Relaxed structures: K4CuCrS4

Biaxial strain was applied to K4CuCrS4 in the (001) plane. Positive strain is tensile. Indices refer to the conventional cell of the ordered crystal (I222). The atoms and the rest of the lattice relaxed, so that the only stress is the imposed one.

K4CuCrS4 (I222), -1% biaxial strain in the (001) plane, spin-polarized, relaxed in PBEsol (GPAW):
{"group": "I222", "cell": {"a": 5.935, "b": 6.509, "c": 12.768}, "sites": [["Cr", "2b", 0, 0.5, 0.5], ["Cu", "2a", 0, 0, 0], ["K", "8k", 0.2401, 0.3343, 0.8532], ["S", "8k", 0.2421, 0.3208, 0.604]]}

K4CuCrS4 (I222), +1% biaxial strain in the (001) plane, spin-polarized, relaxed in PBEsol (GPAW):
{"group": "I222", "cell": {"a": 6.055, "b": 6.64, "c": 12.534}, "sites": [["Cr", "2b", 0, 0.5, 0.5], ["Cu", "2a", 0, 0, 0], ["K", "8k", 0.2403, 0.3347, 0.854], ["S", "8k", 0.2425, 0.3198, 0.602]]}

K4CuCrS4 (I222), +2% biaxial strain in the (001) plane, spin-polarized, relaxed in PBEsol (GPAW):
{"group": "I222", "cell": {"a": 6.115, "b": 6.706, "c": 12.413}, "sites": [["Cr", "2b", 0, 0.5, 0.5], ["Cu", "2a", 0, 0, 0], ["K", "8k", 0.2402, 0.3351, 0.854], ["S", "8k", 0.2425, 0.3183, 0.6004]]}

K4CuCrS4 (I222), +2% biaxial strain in the (001) plane, other dimensions held, spin-polarized, relaxed in PBEsol (GPAW):
{"group": "I222", "cell": {"a": 6.115, "b": 6.706, "c": 12.647}, "sites": [["Cr", "2b", 0, 0.5, 0.5], ["Cu", "2a", 0, 0, 0], ["K", "8k", 0.24, 0.3321, 0.8541], ["S", "8k", 0.2422, 0.3215, 0.6008]]}
